Relaxed structures: Tl2PdCl3Br

In Tl2PdCl3Br, one Br atom in 4 was replaced by Se or Te. All runs used one cell of 28 atoms, in which the atoms and the lattice relaxed.

Se substituting for Br in Tl2PdCl3Br (Amm2), 1 in 4, spin-polarized, relaxed in PBEsol (doubtful):
{"group": "Imm2", "cell": {"a": 10.122, "b": 16.379, "c": 10.027}, "sites": [["Br", "2b", 0, 0.5, 0.4931], ["Br", "4d", 0, 0.2516, 0.4908], ["Cl", "2a", 0, 0, 0.0142], ["Cl", "2b", 0, 0.5, 0.0226], ["Cl", "4c", 0.2262, 0.5, 0.2519], ["Cl", "4c", 0.2272, 0, 0.2485], ["Cl", "4d", 0, 0.2566, 0.0207], ["Cl", "8e", 0.2261, 0.2515, 0.2495], ["Pd", "2a", 0, 0, 0.2514], ["Pd", "2b", 0, 0.5, 0.2521], ["Pd", "4d", 0, 0.2529, 0.2496], ["Se", "2a", 0, 0, 0.4861], ["Tl", "8e", 0.2383, 0.1256, 0.9998], ["Tl", "8e", 0.2437, 0.1201, 0.4988]]}

Se substituting for Br in Tl2PdCl3Br (Amm2), 1 in 4, spin-polarized, relaxed in r2SCAN (second run):
{"group": "Imm2", "cell": {"a": 10.491, "b": 16.699, "c": 10.136}, "sites": [["Br", "2b", 0, 0.5, 0.4927], ["Br", "4d", 0, 0.2462, 0.492], ["Cl", "2a", 0, 0, 0.0127], ["Cl", "2b", 0, 0.5, 0.0212], ["Cl", "4c", 0.2208, 0.5, 0.2512], ["Cl", "4c", 0.222, 0, 0.2482], ["Cl", "4d", 0, 0.2508, 0.0208], ["Cl", "8e", 0.221, 0.2492, 0.2502], ["Pd", "2a", 0, 0, 0.2501], ["Pd", "2b", 0, 0.5, 0.2517], ["Pd", "4d", 0, 0.2488, 0.2508], ["Se", "2a", 0, 0, 0.4818], ["Tl", "8e", 0.2407, 0.1255, 0.9995], ["Tl", "8e", 0.2425, 0.3777, 0.0001]]}

Te substituting for Br in Tl2PdCl3Br (Amm2), 1 in 4, spin-polarized, relaxed in r2SCAN:
{"group": "Imm2", "cell": {"a": 10.647, "b": 16.667, "c": 10.104}, "sites": [["Br", "2b", 0, 0.5, 0.4947], ["Br", "4d", 0, 0.2438, 0.4926], ["Cl", "2a", 0, 0, 0.0061], ["Cl", "2b", 0, 0.5, 0.0213], ["Cl", "4c", 0.2173, 0.5, 0.2515], ["Cl", "4c", 0.2188, 0, 0.2468], ["Cl", "4d", 0, 0.2474, 0.0199], ["Cl", "8e", 0.2178, 0.2485, 0.2499], ["Pd", "2a", 0, 0, 0.2472], ["Pd", "2b", 0, 0.5, 0.253], ["Pd", "4d", 0, 0.2468, 0.2508], ["Te", "2a", 0, 0, 0.4976], ["Tl", "8e", 0.2346, 0.3753, 0.9991], ["Tl", "8e", 0.2404, 0.1241, 0.999]]}

Te substituting for Br in Tl2PdCl3Br (Amm2), 1 in 4, spin-polarized, relaxed in PBEsol:
{"group": "Imm2", "cell": {"a": 10.249, "b": 16.514, "c": 9.966}, "sites": [["Br", "2b", 0, 0.5, 0.5057], ["Br", "4d", 0, 0.251, 0.5079], ["Cl", "2a", 0, 0, 0.9914], ["Cl", "2b", 0, 0.5, 0.9798], ["Cl", "4c", 0.2234, 0.5, 0.7494], ["Cl", "4c", 0.2246, 0, 0.7509], ["Cl", "4d", 0, 0.2519, 0.9812], ["Cl", "8e", 0.2234, 0.2508, 0.7508], ["Pd", "2a", 0, 0, 0.7509], ["Pd", "2b", 0, 0.5, 0.7483], ["Pd", "4d", 0, 0.251, 0.7504], ["Te", "2a", 0, 0, 0.4982], ["Tl", "8e", 0.2399, 0.1238, 0.0004], ["Tl", "8e", 0.2447, 0.3753, 0.0015]]}
